Relaxed structures: Ta2NbWS8

In Ta2NbWS8, one S atom in 32 (site 4 of 8) was replaced by P, Cl or Se. All runs used one cell of 48 atoms, in which the atoms and the lattice relaxed.

P substituting for S (site 4 of 8) in Ta2NbWS8 (P3m1), 1 in 32, relaxed in r2SCAN+rVV10:
{"group": "P3m1", "cell": {"a": 6.583, "c": 24.681}, "sites": [["Nb", "1a", 0, 0, 0.3754], ["Nb", "3d", 0.0093, 0.5047, 0.3749], ["P", "1a", 0, 0, 0.1914], ["S", "1a", 0, 0, 0.0608], ["S", "1a", 0, 0, 0.5628], ["S", "1a", 0, 0, 0.6861], ["S", "1c", "2/3", "1/3", 0.313], ["S", "1c", "2/3", "1/3", 0.437], ["S", "1c", "2/3", "1/3", 0.8109], ["S", "1c", "2/3", "1/3", 0.9379], ["S", "3d", 0.0007, 0.5003, 0.0628], ["S", "3d", 0.1652, 0.3303, 0.3112], ["S", "3d", 0.1658, 0.3317, 0.4391], ["S", "3d", 0.1668, 0.3335, 0.8111], ["S", "3d", 0.1668, 0.3336, 0.9377], ["S", "3d", 0.5, 0, 0.6861], ["S", "3d", 0.5, 0.0001, 0.5628], ["S", "3d", 0.5001, 0.0002, 0.1889], ["Ta", "1a", 0, 0, 0.8746], ["Ta", "1c", "2/3", "1/3", 0.1255], ["Ta", "3d", 0.1625, 0.325, 0.1267], ["Ta", "3d", 0.5005, 0.001, 0.8745], ["W", "1c", "2/3", "1/3", 0.6244], ["W", "3d", 0.1667, 0.3334, 0.6244]]}

P substituting for S (site 4 of 8) in Ta2NbWS8 (P3m1), 1 in 32, relaxed in rVV10:
{"group": "P3m1", "cell": {"a": 6.661, "c": 24.679}, "sites": [["Nb", "1a", 0, 0, 0.3755], ["Nb", "3d", 0.0012, 0.5006, 0.3749], ["P", "1a", 0, 0, 0.1918], ["S", "1a", 0, 0, 0.0602], ["S", "1a", 0, 0, 0.5619], ["S", "1a", 0, 0, 0.6871], ["S", "1c", "2/3", "1/3", 0.311], ["S", "1c", "2/3", "1/3", 0.4392], ["S", "1c", "2/3", "1/3", 0.8101], ["S", "1c", "2/3", "1/3", 0.9386], ["S", "3d", 0, 0.5, 0.5619], ["S", "3d", 0.0004, 0.5002, 0.0616], ["S", "3d", 0.1662, 0.3324, 0.3108], ["S", "3d", 0.1666, 0.3333, 0.8101], ["S", "3d", 0.1667, 0.3334, 0.9386], ["S", "3d", 0.1668, 0.3336, 0.4396], ["S", "3d", 0.5, 0, 0.6871], ["S", "3d", 0.5004, 0.0008, 0.1898], ["Ta", "1a", 0, 0, 0.8746], ["Ta", "1c", "2/3", "1/3", 0.1251], ["Ta", "3d", 0.1635, 0.3271, 0.1267], ["Ta", "3d", 0.5, 0.0001, 0.8745], ["W", "1c", "2/3", "1/3", 0.6245], ["W", "3d", 0.1667, 0.3333, 0.6245]]}

Cl substituting for S (site 4 of 8) in Ta2NbWS8 (P3m1), 1 in 32, relaxed in r2SCAN+rVV10:
{"group": "P3m1", "cell": {"a": 6.573, "c": 24.747}, "sites": [["Cl", "1a", 0, 0, 0.1896], ["Nb", "1a", 0, 0, 0.376], ["Nb", "3d", 0.505, 0.0101, 0.3761], ["S", "1a", 0, 0, 0.0658], ["S", "1a", 0, 0, 0.5633], ["S", "1a", 0, 0, 0.6864], ["S", "1c", "2/3", "1/3", 0.3109], ["S", "1c", "2/3", "1/3", 0.4413], ["S", "1c", "2/3", "1/3", 0.8104], ["S", "1c", "2/3", "1/3", 0.9379], ["S", "3d", 0, 0.5, 0.6864], ["S", "3d", 0.0001, 0.5, 0.5634], ["S", "3d", 0.167, 0.334, 0.9372], ["S", "3d", 0.1671, 0.3341, 0.8111], ["S", "3d", 0.1676, 0.3353, 0.4388], ["S", "3d", 0.1677, 0.3355, 0.3133], ["S", "3d", 0.5007, 0.0013, 0.0603], ["S", "3d", 0.5014, 0.0028, 0.1884], ["Ta", "1a", 0, 0, 0.8742], ["Ta", "1c", "2/3", "1/3", 0.1241], ["Ta", "3d", 0.1757, 0.3515, 0.1242], ["Ta", "3d", 0.5016, 0.0033, 0.8742], ["W", "1c", "2/3", "1/3", 0.6249], ["W", "3d", 0.1666, 0.3333, 0.6249]]}

Cl substituting for S (site 4 of 8) in Ta2NbWS8 (P3m1), 1 in 32, relaxed in rVV10:
{"group": "P3m1", "cell": {"a": 6.651, "c": 24.753}, "sites": [["Cl", "1a", 0, 0, 0.1907], ["Nb", "1a", 0, 0, 0.3761], ["Nb", "3d", 0.5008, 0.0016, 0.3762], ["S", "1a", 0, 0, 0.0652], ["S", "1a", 0, 0, 0.5624], ["S", "1a", 0, 0, 0.6873], ["S", "1c", "2/3", "1/3", 0.3117], ["S", "1c", "2/3", "1/3", 0.4407], ["S", "1c", "2/3", "1/3", 0.81], ["S", "1c", "2/3", "1/3", 0.9382], ["S", "3d", 0, 0.5, 0.5624], ["S", "3d", 0.1666, 0.3332, 0.9382], ["S", "3d", 0.1667, 0.3334, 0.81], ["S", "3d", 0.1668, 0.3336, 0.4403], ["S", "3d", 0.1669, 0.3339, 0.312], ["S", "3d", 0.5, 0, 0.6873], ["S", "3d", 0.5007, 0.0013, 0.0593], ["S", "3d", 0.5015, 0.0029, 0.1893], ["Ta", "1a", 0, 0, 0.8741], ["Ta", "1c", "2/3", "1/3", 0.1241], ["Ta", "3d", 0.1758, 0.3517, 0.1242], ["Ta", "3d", 0.5001, 0.0002, 0.8741], ["W", "1c", "2/3", "1/3", 0.6249], ["W", "3d", 0.1667, 0.3333, 0.6249]]}

Se substituting for S (site 4 of 8) in Ta2NbWS8 (P3m1), 1 in 32, relaxed in r2SCAN+rVV10:
{"group": "P3m1", "cell": {"a": 6.588, "c": 24.76}, "sites": [["Nb", "1a", 0, 0, 0.3764], ["Nb", "3d", 0.505, 0.0101, 0.3764], ["S", "1a", 0, 0, 0.0641], ["S", "1a", 0, 0, 0.5636], ["S", "1a", 0, 0, 0.6864], ["S", "1c", "2/3", "1/3", 0.3114], ["S", "1c", "2/3", "1/3", 0.4415], ["S", "1c", "2/3", "1/3", 0.8107], ["S", "1c", "2/3", "1/3", 0.9372], ["S", "3d", 0, 0.5, 0.6864], ["S", "3d", 0.0001, 0.5, 0.5636], ["S", "3d", 0.1668, 0.3335, 0.937], ["S", "3d", 0.1668, 0.3336, 0.811], ["S", "3d", 0.1676, 0.3353, 0.4392], ["S", "3d", 0.1677, 0.3355, 0.3139], ["S", "3d", 0.5014, 0.0028, 0.1875], ["S", "3d", 0.5018, 0.0036, 0.0601], ["Se", "1a", 0, 0, 0.1919], ["Ta", "1a", 0, 0, 0.8741], ["Ta", "1c", "2/3", "1/3", 0.1237], ["Ta", "3d", 0.1737, 0.3474, 0.1239], ["Ta", "3d", 0.5005, 0.001, 0.8741], ["W", "1c", "2/3", "1/3", 0.625], ["W", "3d", 0.1666, 0.3333, 0.625]]}

Se substituting for S (site 4 of 8) in Ta2NbWS8 (P3m1), 1 in 32, relaxed in rVV10:
{"group": "P3m1", "cell": {"a": 6.664, "c": 24.755}, "sites": [["Nb", "1a", 0, 0, 0.3767], ["Nb", "3d", 0.5009, 0.0018, 0.3766], ["S", "1a", 0, 0, 0.0617], ["S", "1a", 0, 0, 0.5627], ["S", "1a", 0, 0, 0.6874], ["S", "1c", "2/3", "1/3", 0.3121], ["S", "1c", "2/3", "1/3", 0.4411], ["S", "1c", "2/3", "1/3", 0.8099], ["S", "1c", "2/3", "1/3", 0.9379], ["S", "3d", 0, 0.5, 0.5627], ["S", "3d", 0.1666, 0.3333, 0.9379], ["S", "3d", 0.1667, 0.3334, 0.8099], ["S", "3d", 0.1669, 0.3338, 0.4407], ["S", "3d", 0.1669, 0.3338, 0.3127], ["S", "3d", 0.5, 0, 0.6874], ["S", "3d", 0.5005, 0.0009, 0.1879], ["S", "3d", 0.5008, 0.0016, 0.0592], ["Se", "1a", 0, 0, 0.1942], ["Ta", "1a", 0, 0, 0.874], ["Ta", "1c", "2/3", "1/3", 0.1236], ["Ta", "3d", 0, 0.5, 0.874], ["Ta", "3d", 0.1702, 0.3404, 0.1236], ["W", "1c", "2/3", "1/3", 0.625], ["W", "3d", 0.1667, 0.3333, 0.6251]]}
